Relaxed structures: ScHf3Pt2

The outermost plane of Sc on both faces of a (110) film of ScHf3Pt2 was replaced by Li, Ti or Y. The film has 24 atoms in its cell. They relaxed, at the in-plane lattice that an earlier step gave it.

A (110) film of ScHf3Pt2, about 8 Å thick (on the ordered crystal's own axes), relaxed in PBEsol:
24
Lattice="6.4909 0 0 0 9.2498 0 0 0 20.3849" pbc="T T F"
Sc 0.329 8.894 6.697
Hf 2.749 4.359 6.935
Hf 5.126 2.347 7.49
Hf 4.47 6.87 7.572
Pt 1.34 2.241 7.726
Pt 1.704 6.815 7.813
Hf 2.347 9.231 8.742
Pt 4.916 9.244 8.696
Pt 4.694 4.558 8.914
Hf 0.764 4.563 8.971
Hf 6.389 7.379 10.037
Sc 3.186 2.709 10.074
Sc 6.431 1.748 10.311
Hf 3.144 6.328 10.348
Hf 4.01 9.144 11.414
Pt 1.449 9.149 11.47
Hf 5.592 4.476 11.642
Pt 1.671 4.463 11.688
Pt 4.949 6.892 12.572
Pt 4.585 2.216 12.659
Hf 1.225 6.838 12.813
Hf 1.881 2.11 12.895
Hf 5.995 0.098 13.45
Sc 3.574 4.813 13.688

A (110) film of ScHf3Pt2, about 8 Å thick (on the ordered crystal's own axes), with Li for the outermost Sc, relaxed in PBEsol:
24
Lattice="6.4909 0 0 0 9.2498 0 0 0 19.9912" pbc="T T F"
Li 0.272 8.938 6.456
Hf 2.821 4.315 6.746
Hf 5.165 2.319 7.328
Hf 4.563 6.827 7.426
Pt 1.351 2.32 7.609
Pt 1.842 6.705 7.653
Hf 2.269 9.191 8.442
Pt 4.849 9.247 8.604
Pt 4.674 4.515 8.831
Hf 0.723 4.595 8.798
Sc 3.128 2.645 9.853
Hf 6.358 7.351 9.87
Sc 6.374 1.812 10.138
Hf 3.112 6.356 10.121
Hf 3.968 9.112 11.193
Pt 1.429 9.192 11.16
Pt 1.604 4.46 11.387
Hf 5.514 4.516 11.55
Pt 5.088 7.002 12.338
Pt 4.597 2.137 12.383
Hf 1.318 6.88 12.566
Hf 1.919 2.139 12.664
Hf 6.066 0.143 13.245
Li 3.517 4.769 13.535

A (110) film of ScHf3Pt2, about 8 Å thick (on the ordered crystal's own axes), with Ti for the outermost Sc, spin-polarized, relaxed in PBEsol:
24
Lattice="6.4909 0 0 0 9.2498 0 0 0 19.9912" pbc="T T F"
Hf 2.799 4.33 6.654
Ti 0.313 8.839 6.894
Hf 5.136 2.253 7.304
Hf 4.509 6.894 7.33
Pt 1.361 2.252 7.529
Pt 1.759 6.76 7.578
Pt 4.682 4.543 8.625
Hf 2.287 9.219 8.615
Hf 0.741 4.554 8.673
Pt 4.858 9.2 8.654
Sc 3.169 2.718 9.866
Hf 6.4 7.362 9.891
Sc 6.414 1.739 10.125
Hf 3.155 6.345 10.1
Pt 1.613 4.507 11.337
Hf 3.987 9.153 11.318
Hf 5.532 4.488 11.376
Pt 1.437 9.165 11.366
Pt 5.004 6.947 12.413
Pt 4.607 2.205 12.462
Hf 1.891 2.204 12.687
Hf 1.263 6.813 12.662
Ti 3.559 4.868 13.097
Hf 6.044 0.127 13.338

A (110) film of ScHf3Pt2, about 8 Å thick (on the ordered crystal's own axes), with Y for the outermost Sc, relaxed in PBEsol:
24
Lattice="6.4909 0 0 0 9.2498 0 0 0 19.9912" pbc="T T F"
Y 0.342 8.893 6.268
Hf 2.761 4.342 6.74
Hf 5.118 2.352 7.305
Hf 4.456 6.864 7.371
Pt 1.338 2.236 7.52
Pt 1.721 6.801 7.612
Hf 2.342 9.223 8.546
Pt 4.909 9.236 8.501
Pt 4.694 4.559 8.738
Hf 0.767 4.561 8.772
Hf 6.387 7.375 9.836
Sc 3.176 2.706 9.879
Sc 6.422 1.751 10.112
Hf 3.141 6.333 10.155
Hf 4.013 9.146 11.22
Pt 1.449 9.148 11.253
Hf 5.588 4.484 11.446
Pt 1.664 4.471 11.49
Pt 4.967 6.906 12.379
Pt 4.584 2.222 12.471
Hf 1.211 6.843 12.621
Hf 1.873 2.105 12.686
Hf 6.007 0.115 13.251
Y 3.588 4.814 13.723
